Relaxed structures: Hf2Ti4In3

Films of Hf2Ti4In3 with (100) faces were cut to different thicknesses. Each has the bulk's composition, and bare surfaces. Indices refer to the conventional cell of the ordered crystal (C2/m). The in-plane lattice was held at the bulk's, and all atoms relaxed.

Hf2Ti4In3 (C2/m), relaxed in r2SCAN+D3(BJ):
{"group": "C2/m", "cell": {"a": 14.836, "b": 3.195, "c": 7.855, "beta": 111.17}, "sites": [["Hf", "4i", 0.1655, 0.5, 0.9981], ["In", "2a", 0, 0, 0], ["In", "4i", 0.1301, 0, 0.6525], ["Ti", "4i", 0.044, 0.5, 0.3283], ["Ti", "4i", 0.2026, 0, 0.3342]]}

The (100) surface of Hf2Ti4In3 (C2/m), 6.9 Å film, relaxed in r2SCAN:
9
Lattice="7.9068 0 0 0 3.2075 0 0 0 18.5654" pbc="T T F"
Ti 4.243 1.604 6.634
Hf 1.869 0 6.947
In 7.161 1.604 7.28
Ti 5.1 0 8.765
In 2.731 1.604 9.283
Ti 0.362 0 9.8
In 6.207 1.604 11.285
Hf 3.593 0 11.618
Ti 1.219 1.604 11.932

The (100) surface of Hf2Ti4In3 (C2/m), 6.9 Å film, relaxed in PBEsol:
9
Lattice="7.8534 0 0 0 3.1744 0 0 0 18.5654" pbc="T T F"
Ti 4.218 1.587 6.678
Hf 1.853 0 6.965
In 7.112 1.587 7.339
Ti 5.049 0 8.779
In 2.713 1.587 9.283
Ti 0.376 0 9.786
In 6.167 1.587 11.226
Hf 3.572 0 11.601
Ti 1.207 1.587 11.887

The (100) surface of Hf2Ti4In3 (C2/m), 6.9 Å film, relaxed in r2SCAN+D3(BJ):
9
Lattice="7.8569 0 0 0 3.1936 0 0 0 18.5654" pbc="T T F"
Ti 4.231 1.597 6.634
Hf 1.865 0 6.942
In 7.125 1.597 7.281
Ti 5.077 0 8.77
In 2.714 1.597 9.283
Ti 0.351 0 9.796
In 6.16 1.597 11.285
Hf 3.563 0 11.623
Ti 1.196 1.597 11.931

The (100) surface of Hf2Ti4In3 (C2/m), 13.8 Å film, relaxed in r2SCAN:
18
Lattice="7.9068 0 0 0 3.2075 0 0 0 25.4684" pbc="T T F"
Ti 4.252 1.604 6.563
Hf 1.883 0 6.916
In 7.184 1.604 7.271
Ti 5.101 0 8.681
In 2.709 1.604 9.246
Ti 0.352 0 9.815
In 6.195 1.604 11.107
Hf 3.644 0 11.561
Ti 1.185 1.604 12.024
Ti 7.008 0 13.445
Hf 4.549 1.604 13.907
In 1.998 0 14.362
Ti 7.841 1.604 15.653
In 5.483 0 16.223
Ti 3.092 1.604 16.788
In 1.009 0 18.197
Hf 6.309 1.604 18.553
Ti 3.941 0 18.905

The (100) surface of Hf2Ti4In3 (C2/m), 13.8 Å film, relaxed in PBEsol:
18
Lattice="7.8534 0 0 0 3.1744 0 0 0 25.4684" pbc="T T F"
Ti 4.215 1.587 6.642
Hf 1.86 0 6.967
In 7.122 1.587 7.35
Ti 5.043 0 8.733
In 2.672 1.587 9.284
Ti 0.336 0 9.832
In 6.146 1.587 11.121
Hf 3.611 0 11.577
Ti 1.163 1.587 12.027
Ti 6.975 0 13.441
Hf 4.527 1.587 13.892
In 1.992 0 14.347
Ti 7.801 1.587 15.637
In 5.465 0 16.185
Ti 3.095 1.587 16.735
In 1.016 0 18.119
Hf 6.278 1.587 18.502
Ti 3.923 0 18.826

The (100) surface of Hf2Ti4In3 (C2/m), 13.8 Å film, relaxed in r2SCAN+D3(BJ):
18
Lattice="7.8569 0 0 0 3.1936 0 0 0 25.4684" pbc="T T F"
Ti 4.244 1.597 6.584
Hf 1.881 0 6.925
In 7.148 1.597 7.298
Ti 5.078 0 8.706
In 2.692 1.597 9.258
Ti 0.347 0 9.828
In 6.155 1.597 11.116
Hf 3.62 0 11.565
Ti 1.176 1.597 12.029
Ti 6.965 0 13.439
Hf 4.521 1.597 13.903
In 1.986 0 14.352
Ti 7.795 1.597 15.64
In 5.449 0 16.211
Ti 3.063 1.597 16.763
In 0.993 0 18.17
Hf 6.26 1.597 18.543
Ti 3.897 0 18.885

The (100) surface of Hf2Ti4In3 (C2/m), 20.7 Å film, relaxed in r2SCAN:
27
Lattice="7.9068 0 0 0 3.2075 0 0 0 32.3715" pbc="T T F"
Ti 4.264 1.604 6.529
Hf 1.895 0 6.884
In 7.196 1.604 7.243
Ti 5.11 0 8.645
In 2.722 1.604 9.214
Ti 0.368 0 9.79
In 6.202 1.604 11.057
Hf 3.654 0 11.531
Ti 1.196 1.604 12.001
Ti 7.011 0 13.381
Hf 4.549 1.604 13.881
In 2.001 0 14.342
Ti 7.829 1.604 15.587
In 5.462 0 16.186
Ti 3.095 1.604 16.784
In 1.016 0 18.029
Hf 6.375 1.604 18.491
Ti 3.913 0 18.99
Ti 1.821 1.604 20.371
Hf 7.27 0 20.84
In 4.722 1.604 21.314
Ti 2.649 0 22.582
In 0.295 1.604 23.158
Ti 5.814 0 23.726
In 3.728 1.604 25.128
Hf 1.122 0 25.487
Ti 6.66 1.604 25.843

The (100) surface of Hf2Ti4In3 (C2/m), 20.7 Å film, relaxed in PBEsol:
27
Lattice="7.8534 0 0 0 3.1744 0 0 0 32.3715" pbc="T T F"
Ti 4.222 1.587 6.636
Hf 1.867 0 6.961
In 7.13 1.587 7.35
Ti 5.048 0 8.727
In 2.679 1.587 9.279
Ti 0.346 0 9.833
In 6.146 1.587 11.106
Hf 3.613 0 11.575
Ti 1.168 1.587 12.029
Ti 6.969 0 13.414
Hf 4.518 1.587 13.895
In 1.984 0 14.355
Ti 7.78 1.587 15.61
In 5.425 0 16.186
Ti 3.07 1.587 16.761
In 1.013 0 18.016
Hf 6.332 1.587 18.477
Ti 3.881 0 18.957
Ti 1.828 1.587 20.343
Hf 7.237 0 20.796
In 4.704 1.587 21.265
Ti 2.651 0 22.538
In 0.318 1.587 23.093
Ti 5.802 0 23.645
In 3.72 1.587 25.022
Hf 1.129 0 25.41
Ti 6.628 1.587 25.735

The (100) surface of Hf2Ti4In3 (C2/m), 20.7 Å film, relaxed in r2SCAN+D3(BJ):
27
Lattice="7.8569 0 0 0 3.1936 0 0 0 32.3715" pbc="T T F"
Ti 4.261 1.597 6.571
Hf 1.898 0 6.914
In 7.167 1.597 7.294
Ti 5.092 0 8.692
In 2.709 1.597 9.247
Ti 0.368 0 9.827
In 6.165 1.597 11.09
Hf 3.632 0 11.556
Ti 1.191 1.597 12.031
Ti 6.969 0 13.397
Hf 4.521 1.597 13.895
In 1.991 0 14.358
Ti 7.781 1.597 15.594
In 5.427 0 16.186
Ti 3.073 1.597 16.777
In 1.007 0 18.013
Hf 6.334 1.597 18.477
Ti 3.886 0 18.974
Ti 1.807 1.597 20.341
Hf 7.223 0 20.816
In 4.69 1.597 21.282
Ti 2.63 0 22.544
In 0.289 1.597 23.125
Ti 5.763 0 23.68
In 3.688 1.597 25.077
Hf 1.1 0 25.457
Ti 6.594 1.597 25.801
